Relaxed structures: SnSi7C5Ge3

Biaxial strain was applied to SnSi7C5Ge3 in the (010) plane. Positive strain is tensile. Indices refer to the conventional cell of the ordered crystal (Pm). The atoms and the rest of the lattice relaxed, so that the only stress is the imposed one.

SnSi7C5Ge3 (Pm), -1.5% biaxial strain in the (010) plane, relaxed in PBEsol (VASP):
{"group": "Pm", "cell": {"a": 6.039, "b": 3.211, "c": 11.28, "beta": 101.54}, "sites": [["C", "1a", 0.0922, 0, 0.0059], ["C", "1a", 0.4785, 0, 0.2559], ["C", "1a", 0.9046, 0, 0.4767], ["C", "1b", 0.0574, 0.5, 0.742], ["C", "1b", 0.9819, 0.5, 0.2374], ["Ge", "1a", 0.4583, 0, 0.8013], ["Ge", "1b", 0.376, 0.5, 0.5121], ["Ge", "1b", 0.5506, 0.5, 0.0114], ["Si", "1a", 0.1063, 0, 0.6471], ["Si", "1a", 0.1342, 0, 0.1859], ["Si", "1a", 0.5837, 0, 0.4256], ["Si", "1a", 0.7834, 0, 0.957], ["Si", "1b", 0.0039, 0.5, 0.4086], ["Si", "1b", 0.1633, 0.5, 0.9196], ["Si", "1b", 0.6275, 0.5, 0.2159], ["Sn", "1b", 0.6981, 0.5, 0.6976]]}

SnSi7C5Ge3 (Pm), -0.75% biaxial strain in the (010) plane, relaxed in PBEsol (VASP):
{"group": "Pm", "cell": {"a": 6.085, "b": 3.183, "c": 11.366, "beta": 101.54}, "sites": [["C", "1a", 0.0901, 0, 0.0063], ["C", "1a", 0.4781, 0, 0.2564], ["C", "1a", 0.9047, 0, 0.4766], ["C", "1b", 0.0588, 0.5, 0.743], ["C", "1b", 0.9817, 0.5, 0.2376], ["Ge", "1a", 0.4593, 0, 0.8006], ["Ge", "1b", 0.3746, 0.5, 0.5122], ["Ge", "1b", 0.5487, 0.5, 0.013], ["Si", "1a", 0.1076, 0, 0.6478], ["Si", "1a", 0.1331, 0, 0.1858], ["Si", "1a", 0.5855, 0, 0.4249], ["Si", "1a", 0.783, 0, 0.9554], ["Si", "1b", 0.0045, 0.5, 0.408], ["Si", "1b", 0.1627, 0.5, 0.9202], ["Si", "1b", 0.6272, 0.5, 0.2164], ["Sn", "1b", 0.7002, 0.5, 0.6959]]}

SnSi7C5Ge3 (Pm), +0.75% biaxial strain in the (010) plane, relaxed in PBEsol (VASP):
{"group": "Pm", "cell": {"a": 6.177, "b": 3.159, "c": 11.538, "beta": 101.54}, "sites": [["C", "1a", 0.0839, 0, 0.0062], ["C", "1a", 0.4812, 0, 0.2564], ["C", "1a", 0.9063, 0, 0.4756], ["C", "1b", 0.0578, 0.5, 0.745], ["C", "1b", 0.9826, 0.5, 0.2384], ["Ge", "1a", 0.462, 0, 0.801], ["Ge", "1b", 0.3767, 0.5, 0.5109], ["Ge", "1b", 0.5442, 0.5, 0.0133], ["Si", "1a", 0.1089, 0, 0.6511], ["Si", "1a", 0.1307, 0, 0.1854], ["Si", "1a", 0.5904, 0, 0.4227], ["Si", "1a", 0.7793, 0, 0.9554], ["Si", "1b", 0.0074, 0.5, 0.4077], ["Si", "1b", 0.1598, 0.5, 0.9213], ["Si", "1b", 0.6277, 0.5, 0.215], ["Sn", "1b", 0.7011, 0.5, 0.6946]]}

SnSi7C5Ge3 (Pm), +1.5% biaxial strain in the (010) plane, relaxed in PBEsol (VASP):
{"group": "Pm", "cell": {"a": 6.223, "b": 3.15, "c": 11.624, "beta": 101.54}, "sites": [["C", "1a", 0.0809, 0, 0.0062], ["C", "1a", 0.4829, 0, 0.2564], ["C", "1a", 0.9065, 0, 0.4747], ["C", "1b", 0.0576, 0.5, 0.7464], ["C", "1b", 0.9829, 0.5, 0.2387], ["Ge", "1a", 0.4648, 0, 0.8011], ["Ge", "1b", 0.3777, 0.5, 0.5099], ["Ge", "1b", 0.5418, 0.5, 0.0133], ["Si", "1a", 0.1108, 0, 0.6535], ["Si", "1a", 0.1288, 0, 0.1852], ["Si", "1a", 0.5923, 0, 0.4216], ["Si", "1a", 0.7775, 0, 0.9557], ["Si", "1b", 0.0083, 0.5, 0.4076], ["Si", "1b", 0.1579, 0.5, 0.922], ["Si", "1b", 0.6275, 0.5, 0.2144], ["Sn", "1b", 0.702, 0.5, 0.6933]]}

SnSi7C5Ge3 (Pm), +1.5% biaxial strain in the (010) plane, other dimensions held, relaxed in PBEsol (VASP):
{"group": "Pm", "cell": {"a": 6.223, "b": 3.17, "c": 11.624, "beta": 101.54}, "sites": [["C", "1a", 0.0804, 0, 0.0061], ["C", "1a", 0.4835, 0, 0.2562], ["C", "1a", 0.9069, 0, 0.4746], ["C", "1b", 0.0567, 0.5, 0.7463], ["C", "1b", 0.9834, 0.5, 0.2388], ["Ge", "1a", 0.4654, 0, 0.8008], ["Ge", "1b", 0.3789, 0.5, 0.5094], ["Ge", "1b", 0.5416, 0.5, 0.0131], ["Si", "1a", 0.1103, 0, 0.6538], ["Si", "1a", 0.1291, 0, 0.1853], ["Si", "1a", 0.5925, 0, 0.4215], ["Si", "1a", 0.7766, 0, 0.9564], ["Si", "1b", 0.0086, 0.5, 0.4079], ["Si", "1b", 0.1573, 0.5, 0.9221], ["Si", "1b", 0.6276, 0.5, 0.2142], ["Sn", "1b", 0.7011, 0.5, 0.6935]]}
